Relaxed structures: Zr2InAl

In Zr2InAl, every Zr atom was replaced by Ti, Hf or Ta. Each began in the structure of Zr2InAl, and the atoms and the lattice relaxed within its symmetry.

Zr2InAl (I-4m2), relaxed in WC (GPAW):
{"group": "I-4m2", "cell": {"a": 4.137, "c": 9.572}, "sites": [["Al", "2c", 0, 0.5, 0.25], ["In", "2b", 0, 0, 0.5], ["Zr", "2a", 0, 0, 0], ["Zr", "2d", 0, 0.5, 0.75]]}

Zr2InAl (I-4m2), relaxed in mBEEF (VASP):
{"group": "I-4m2", "cell": {"a": 4.152, "c": 9.669}, "sites": [["Al", "2c", 0, 0.5, 0.25], ["In", "2b", 0, 0, 0.5], ["Zr", "2a", 0, 0, 0], ["Zr", "2d", 0, 0.5, 0.75]]}

Zr2InAl (I-4m2), relaxed in SCAN (VASP):
{"group": "I-4m2", "cell": {"a": 4.156, "c": 9.685}, "sites": [["Al", "2c", 0, 0.5, 0.25], ["In", "2b", 0, 0, 0.5], ["Zr", "2a", 0, 0, 0], ["Zr", "2d", 0, 0.5, 0.75]]}

Zr2InAl (I-4m2), relaxed in rev-vdW-DF2 (CP2K):
{"group": "I-4m2", "cell": {"a": 4.182, "c": 9.711}, "sites": [["Al", "2c", 0, 0.5, 0.25], ["In", "2b", 0, 0, 0.5], ["Zr", "2a", 0, 0, 0], ["Zr", "2d", 0, 0.5, 0.75]]}

Ti2InAl (I-4m2), relaxed in PBEsol (our DFT code):
{"group": "I-4m2", "cell": {"a": 3.937, "c": 8.963}, "sites": [["Al", "2c", 0, 0.5, 0.25], ["In", "2b", 0, 0, 0.5], ["Ti", "2a", 0, 0, 0], ["Ti", "2d", 0, 0.5, 0.75]]}

Ti2InAl (I-4m2), relaxed in WC (GPAW):
{"group": "I-4m2", "cell": {"a": 3.936, "c": 8.964}, "sites": [["Al", "2c", 0, 0.5, 0.25], ["In", "2b", 0, 0, 0.5], ["Ti", "2a", 0, 0, 0], ["Ti", "2d", 0, 0.5, 0.75]]}

Ti2InAl (I-4m2), relaxed in mBEEF (VASP):
{"group": "I-4m2", "cell": {"a": 3.95, "c": 9.002}, "sites": [["Al", "2c", 0, 0.5, 0.25], ["In", "2b", 0, 0, 0.5], ["Ti", "2a", 0, 0, 0], ["Ti", "2d", 0, 0.5, 0.75]]}

Ti2InAl (I-4m2), relaxed in SCAN (VASP):
{"group": "I-4m2", "cell": {"a": 3.95, "c": 9.008}, "sites": [["Al", "2c", 0, 0.5, 0.25], ["In", "2b", 0, 0, 0.5], ["Ti", "2a", 0, 0, 0], ["Ti", "2d", 0, 0.5, 0.75]]}

Ti2InAl (I-4m2), relaxed in rev-vdW-DF2 (CP2K):
{"group": "I-4m2", "cell": {"a": 3.971, "c": 9.066}, "sites": [["Al", "2c", 0, 0.5, 0.25], ["In", "2b", 0, 0, 0.5], ["Ti", "2a", 0, 0, 0], ["Ti", "2d", 0, 0.5, 0.75]]}

Hf2InAl (I-4m2), relaxed in PBEsol (our DFT code) (doubtful: two programs disagree under PBEsol):
{"group": "I-4m2", "cell": {"a": 4.107, "c": 9.463}, "sites": [["Al", "2c", 0, 0.5, 0.25], ["Hf", "2a", 0, 0, 0], ["Hf", "2d", 0, 0.5, 0.75], ["In", "2b", 0, 0, 0.5]]}

Hf2InAl (I-4m2), relaxed in WC (GPAW):
{"group": "I-4m2", "cell": {"a": 4.11, "c": 9.48}, "sites": [["Al", "2c", 0, 0.5, 0.25], ["Hf", "2a", 0, 0, 0], ["Hf", "2d", 0, 0.5, 0.75], ["In", "2b", 0, 0, 0.5]]}

Hf2InAl (I-4m2), relaxed in mBEEF (VASP):
{"group": "I-4m2", "cell": {"a": 4.103, "c": 9.451}, "sites": [["Al", "2c", 0, 0.5, 0.25], ["Hf", "2a", 0, 0, 0], ["Hf", "2d", 0, 0.5, 0.75], ["In", "2b", 0, 0, 0.5]]}

Hf2InAl (I-4m2), relaxed in SCAN (VASP):
{"group": "I-4m2", "cell": {"a": 4.105, "c": 9.451}, "sites": [["Al", "2c", 0, 0.5, 0.25], ["Hf", "2a", 0, 0, 0], ["Hf", "2d", 0, 0.5, 0.75], ["In", "2b", 0, 0, 0.5]]}

Hf2InAl (I-4m2), relaxed in rev-vdW-DF2 (CP2K):
{"group": "I-4m2", "cell": {"a": 4.143, "c": 9.583}, "sites": [["Al", "2c", 0, 0.5, 0.25], ["Hf", "2a", 0, 0, 0], ["Hf", "2d", 0, 0.5, 0.75], ["In", "2b", 0, 0, 0.5]]}

Ta2InAl (I-4m2), relaxed in PBEsol (our DFT code):
{"group": "I-4m2", "cell": {"a": 4.037, "c": 8.739}, "sites": [["Al", "2c", 0, 0.5, 0.25], ["In", "2b", 0, 0, 0.5], ["Ta", "2a", 0, 0, 0], ["Ta", "2d", 0, 0.5, 0.75]]}

Ta2InAl (I-4m2), relaxed in WC (GPAW):
{"group": "I-4m2", "cell": {"a": 4.04, "c": 8.756}, "sites": [["Al", "2c", 0, 0.5, 0.25], ["In", "2b", 0, 0, 0.5], ["Ta", "2a", 0, 0, 0], ["Ta", "2d", 0, 0.5, 0.75]]}

Ta2InAl (I-4m2), relaxed in mBEEF (VASP):
{"group": "I-4m2", "cell": {"a": 4.031, "c": 8.675}, "sites": [["Al", "2c", 0, 0.5, 0.25], ["In", "2b", 0, 0, 0.5], ["Ta", "2a", 0, 0, 0], ["Ta", "2d", 0, 0.5, 0.75]]}

Ta2InAl (I-4m2), relaxed in SCAN (VASP):
{"group": "I-4m2", "cell": {"a": 4.045, "c": 8.663}, "sites": [["Al", "2c", 0, 0.5, 0.25], ["In", "2b", 0, 0, 0.5], ["Ta", "2a", 0, 0, 0], ["Ta", "2d", 0, 0.5, 0.75]]}

Ta2InAl (I-4m2), relaxed in rev-vdW-DF2 (CP2K):
{"group": "I-4m2", "cell": {"a": 4.071, "c": 8.821}, "sites": [["Al", "2c", 0, 0.5, 0.25], ["In", "2b", 0, 0, 0.5], ["Ta", "2a", 0, 0, 0], ["Ta", "2d", 0, 0.5, 0.75]]}

Ta2InAl (I-4m2), held on the lattice of Zr2InAl, relaxed in r2SCAN (our DFT code):
{"group": "I-4m2", "cell": {"a": 4.168, "c": 9.717}, "sites": [["Al", "2c", 0, 0.5, 0.25], ["In", "2b", 0, 0, 0.5], ["Ta", "2a", 0, 0, 0], ["Ta", "2d", 0, 0.5, 0.75]]}

Ta2InAl (I-4m2), held on the lattice of Zr2InAl, relaxed in PBEsol (our DFT code):
{"group": "I-4m2", "cell": {"a": 4.139, "c": 9.57}, "sites": [["Al", "2c", 0, 0.5, 0.25], ["In", "2b", 0, 0, 0.5], ["Ta", "2a", 0, 0, 0], ["Ta", "2d", 0, 0.5, 0.75]]}

Ta2InAl (I-4m2), held on the lattice of Zr2InAl, relaxed in WC (GPAW):
{"group": "I-4m2", "cell": {"a": 4.136, "c": 9.572}, "sites": [["Al", "2c", 0, 0.5, 0.25], ["In", "2b", 0, 0, 0.5], ["Ta", "2a", 0, 0, 0], ["Ta", "2d", 0, 0.5, 0.75]]}

Ta2InAl (I-4m2), held on the lattice of Zr2InAl, relaxed in mBEEF (VASP):
{"group": "I-4m2", "cell": {"a": 4.152, "c": 9.669}, "sites": [["Al", "2c", 0, 0.5, 0.25], ["In", "2b", 0, 0, 0.5], ["Ta", "2a", 0, 0, 0], ["Ta", "2d", 0, 0.5, 0.75]]}

Ta2InAl (I-4m2), held on the lattice of Zr2InAl, relaxed in SCAN (VASP):
{"group": "I-4m2", "cell": {"a": 4.156, "c": 9.685}, "sites": [["Al", "2c", 0, 0.5, 0.25], ["In", "2b", 0, 0, 0.5], ["Ta", "2a", 0, 0, 0], ["Ta", "2d", 0, 0.5, 0.75]]}

Ta2InAl (I-4m2), held on the lattice of Zr2InAl, relaxed in rev-vdW-DF2 (CP2K):
{"group": "I-4m2", "cell": {"a": 4.182, "c": 9.711}, "sites": [["Al", "2c", 0, 0.5, 0.25], ["In", "2b", 0, 0, 0.5], ["Ta", "2a", 0, 0, 0], ["Ta", "2d", 0, 0.5, 0.75]]}
